Relaxed structures: In2Al3As5

In In2Al3As5, every As atom was replaced by N, P or Sb. Each began in the structure of In2Al3As5, and the atoms and the lattice relaxed within its symmetry.

In2Al3As5 (R3m), relaxed in r2SCAN:
{"group": "R3m", "cell": {"a": 4.133, "c": 50.727}, "sites": [["Al", "3a", 0, 0, 0.4014], ["Al", "3a", 0, 0, 0.5999], ["Al", "3a", 0, 0, 0.7985], ["As", "3a", 0, 0, 0.0531], ["As", "3a", 0, 0, 0.2517], ["As", "3a", 0, 0, 0.45], ["As", "3a", 0, 0, 0.6481], ["As", "3a", 0, 0, 0.8466], ["In", "3a", 0, 0, 0.0011], ["In", "3a", 0, 0, 0.1996]]}

In2Al3N5 (R3m), relaxed in r2SCAN:
{"group": "R3m", "cell": {"a": 3.256, "c": 40.509}, "sites": [["Al", "3a", 0, 0, 0.4031], ["Al", "3a", 0, 0, 0.6003], ["Al", "3a", 0, 0, 0.7977], ["In", "3a", 0, 0, 0.0019], ["In", "3a", 0, 0, 0.1992], ["N", "3a", 0, 0, 0.0556], ["N", "3a", 0, 0, 0.253], ["N", "3a", 0, 0, 0.4496], ["N", "3a", 0, 0, 0.6461], ["N", "3a", 0, 0, 0.8434]]}

In2Al3P5 (R3m), relaxed in r2SCAN:
{"group": "R3m", "cell": {"a": 3.991, "c": 48.995}, "sites": [["Al", "3a", 0, 0, 0.2016], ["Al", "3a", 0, 0, 0.4001], ["Al", "3a", 0, 0, 0.5985], ["In", "3a", 0, 0, 0.8004], ["In", "3a", 0, 0, 0.9989], ["P", "3a", 0, 0, 0.1535], ["P", "3a", 0, 0, 0.352], ["P", "3a", 0, 0, 0.55], ["P", "3a", 0, 0, 0.7483], ["P", "3a", 0, 0, 0.9468]]}

In2Al3P5 (R3m), relaxed in PBEsol:
{"group": "R3m", "cell": {"a": 3.981, "c": 48.806}, "sites": [["Al", "3a", 0, 0, 0.4015], ["Al", "3a", 0, 0, 0.5998], ["Al", "3a", 0, 0, 0.7984], ["In", "3a", 0, 0, 0.0011], ["In", "3a", 0, 0, 0.1996], ["P", "3a", 0, 0, 0.0532], ["P", "3a", 0, 0, 0.2517], ["P", "3a", 0, 0, 0.4501], ["P", "3a", 0, 0, 0.6481], ["P", "3a", 0, 0, 0.8466]]}

In2Al3Sb5 (R3m), relaxed in r2SCAN:
{"group": "R3m", "cell": {"a": 4.473, "c": 54.804}, "sites": [["Al", "3a", 0, 0, 0.4011], ["Al", "3a", 0, 0, 0.5998], ["Al", "3a", 0, 0, 0.7987], ["In", "3a", 0, 0, 0.0009], ["In", "3a", 0, 0, 0.1997], ["Sb", "3a", 0, 0, 0.0525], ["Sb", "3a", 0, 0, 0.2514], ["Sb", "3a", 0, 0, 0.45], ["Sb", "3a", 0, 0, 0.6485], ["Sb", "3a", 0, 0, 0.8473]]}

In2Al3P5 (R3m), held on the lattice of In2Al3As5, relaxed in r2SCAN:
{"group": "R3m", "cell": {"a": 4.133, "c": 50.728}, "sites": [["Al", "3a", 0, 0, 0.4017], ["Al", "3a", 0, 0, 0.6001], ["Al", "3a", 0, 0, 0.7987], ["In", "3a", 0, 0, 0.0007], ["In", "3a", 0, 0, 0.1993], ["P", "3a", 0, 0, 0.0531], ["P", "3a", 0, 0, 0.2516], ["P", "3a", 0, 0, 0.45], ["P", "3a", 0, 0, 0.6481], ["P", "3a", 0, 0, 0.8466]]}

In2Al3P5 (R3m), held on the lattice of In2Al3As5, relaxed in PBEsol:
{"group": "R3m", "cell": {"a": 4.127, "c": 50.582}, "sites": [["Al", "3a", 0, 0, 0.4016], ["Al", "3a", 0, 0, 0.6001], ["Al", "3a", 0, 0, 0.7987], ["In", "3a", 0, 0, 0.0007], ["In", "3a", 0, 0, 0.1993], ["P", "3a", 0, 0, 0.053], ["P", "3a", 0, 0, 0.2516], ["P", "3a", 0, 0, 0.45], ["P", "3a", 0, 0, 0.6482], ["P", "3a", 0, 0, 0.8468]]}
